Relaxed structures: BAs

In BAs, one As atom in 18 was replaced by P, S or Te. All runs used one cell of 36 atoms, in which the atoms and the lattice relaxed.

P substituting for As in BAs (P63mc), 1 in 18, relaxed in PBE (VASP):
{"group": "R3m", "cell": {"a": 10.135, "c": 16.773}, "sites": [["As", "3a", 0, 0, 0.2222], ["As", "3a", 0, 0, 0.8888], ["As", "9b", 0.2209, 0.1104, 0.7212], ["As", "9b", 0.2214, 0.1107, 0.3898], ["As", "9b", 0.2221, 0.1111, 0.0554], ["As", "18c", 0.0005, 0.3325, 0.5553], ["B", "3a", 0, 0, 0.0974], ["B", "3a", 0, 0, 0.4357], ["B", "3a", 0, 0, 0.7644], ["B", "9b", 0.2137, 0.1068, 0.5956], ["B", "9b", 0.2215, 0.1107, 0.2646], ["B", "9b", 0.2219, 0.111, 0.9307], ["B", "18c", 0.0001, 0.3329, 0.7637], ["P", "3a", 0, 0, 0.5557]]}

S substituting for As in BAs (P63mc), 1 in 18, relaxed in PBE (VASP):
{"group": "R3m", "cell": {"a": 10.168, "c": 16.69}, "sites": [["As", "3a", 0, 0, 0.2225], ["As", "3a", 0, 0, 0.8886], ["As", "9b", 0.221, 0.1105, 0.7213], ["As", "9b", 0.2217, 0.1109, 0.0555], ["As", "9b", 0.2222, 0.4443, 0.0574], ["As", "18c", 0.0011, 0.3334, 0.5552], ["B", "3a", 0, 0, 0.0973], ["B", "3a", 0, 0, 0.4352], ["B", "3a", 0, 0, 0.7635], ["B", "9b", 0.2181, 0.109, 0.5954], ["B", "9b", 0.2207, 0.1104, 0.2651], ["B", "9b", 0.2216, 0.1108, 0.9305], ["B", "18c", 0.0004, 0.3328, 0.7633], ["S", "3a", 0, 0, 0.5563]]}

Te substituting for As in BAs (P63mc), 1 in 18, relaxed in PBE (VASP):
{"group": "R3m", "cell": {"a": 10.259, "c": 16.827}, "sites": [["As", "3a", 0, 0, 0.222], ["As", "3a", 0, 0, 0.8884], ["As", "9b", 0.2208, 0.4416, 0.3908], ["As", "9b", 0.2211, 0.4421, 0.0544], ["As", "9b", 0.222, 0.111, 0.0555], ["As", "18c", 0, 0.3358, 0.5554], ["B", "3a", 0, 0, 0.0968], ["B", "3a", 0, 0, 0.4229], ["B", "3a", 0, 0, 0.7625], ["B", "9b", 0.2138, 0.4275, 0.2669], ["B", "9b", 0.2222, 0.4443, 0.597], ["B", "9b", 0.2222, 0.4444, 0.93], ["B", "18c", 0.0002, 0.3343, 0.7641], ["Te", "3a", 0, 0, 0.5567]]}
